Relaxed structures: ScAlO3

In ScAlO3, one Al atom in 8 was replaced by Zn, Ga or In. All runs used one cell of 40 atoms, in which the atoms and the lattice relaxed.

Zn substituting for Al in ScAlO3 (R32), 1 in 8, spin-polarized, relaxed in PBE (VASP):
{"group": "R3", "cell": {"a": 10.257, "c": 13.814}, "sites": [["Al", "3a", 0, 0, 0.1033], ["Al", "9b", 0.0005, 0.501, 0.8968], ["Al", "9b", 0.0041, 0.502, 0.1011], ["O", "9b", 0.0006, 0.3316, 0.8342], ["O", "9b", 0.001, 0.6407, 0.9978], ["O", "9b", 0.0015, 0.8179, 0.8311], ["O", "9b", 0.0057, 0.1471, 0.009], ["O", "9b", 0.0261, 0.1934, 0.3333], ["O", "9b", 0.1638, 0.1614, 0.4987], ["O", "9b", 0.1673, 0.6687, 0.8351], ["O", "9b", 0.1676, 0.4749, 0.334], ["Sc", "3a", 0, 0, 0.3922], ["Sc", "3a", 0, 0, 0.6045], ["Sc", "9b", 0.0009, 0.5027, 0.3938], ["Sc", "9b", 0.0021, 0.5005, 0.6055], ["Zn", "3a", 0, 0, 0.8889]]}

Ga substituting for Al in ScAlO3 (R32), 1 in 8, relaxed in PBE (VASP):
{"group": "R3", "cell": {"a": 10.246, "c": 13.76}, "sites": [["Al", "3a", 0, 0, 0.1033], ["Al", "9b", 0.0022, 0.5005, 0.1018], ["Al", "9b", 0.1665, 0.8329, 0.2301], ["Ga", "3a", 0, 0, 0.8927], ["O", "9b", 0.0001, 0.6403, 0.9992], ["O", "9b", 0.0009, 0.336, 0.5006], ["O", "9b", 0.0017, 0.8262, 0.8321], ["O", "9b", 0.0036, 0.1445, 0.0038], ["O", "9b", 0.0266, 0.193, 0.3336], ["O", "9b", 0.164, 0.1631, 0.4995], ["O", "9b", 0.1669, 0.4744, 0.3337], ["O", "9b", 0.1669, 0.669, 0.8341], ["Sc", "3a", 0, 0, 0.3938], ["Sc", "3a", 0, 0, 0.6058], ["Sc", "9b", 0.1664, 0.8324, 0.7268], ["Sc", "9b", 0.1671, 0.3347, 0.9395]]}

In substituting for Al in ScAlO3 (R32), 1 in 8, relaxed in PBE (VASP):
{"group": "R3", "cell": {"a": 10.303, "c": 13.844}, "sites": [["Al", "3a", 0, 0, 0.1057], ["Al", "9b", 0.0055, 0.503, 0.1004], ["Al", "9b", 0.1665, 0.8323, 0.2295], ["In", "3a", 0, 0, 0.8881], ["O", "9b", 0.0003, 0.3302, 0.8351], ["O", "9b", 0.0024, 0.8119, 0.83], ["O", "9b", 0.01, 0.1511, 0.0085], ["O", "9b", 0.0266, 0.6931, 0.3303], ["O", "9b", 0.0281, 0.1933, 0.3341], ["O", "9b", 0.1635, 0.1601, 0.4985], ["O", "9b", 0.1666, 0.165, 0.1687], ["O", "9b", 0.1679, 0.4759, 0.3352], ["Sc", "3a", 0, 0, 0.3944], ["Sc", "3a", 0, 0, 0.6054], ["Sc", "9b", 0.1664, 0.8308, 0.7259], ["Sc", "9b", 0.1692, 0.3393, 0.9392]]}
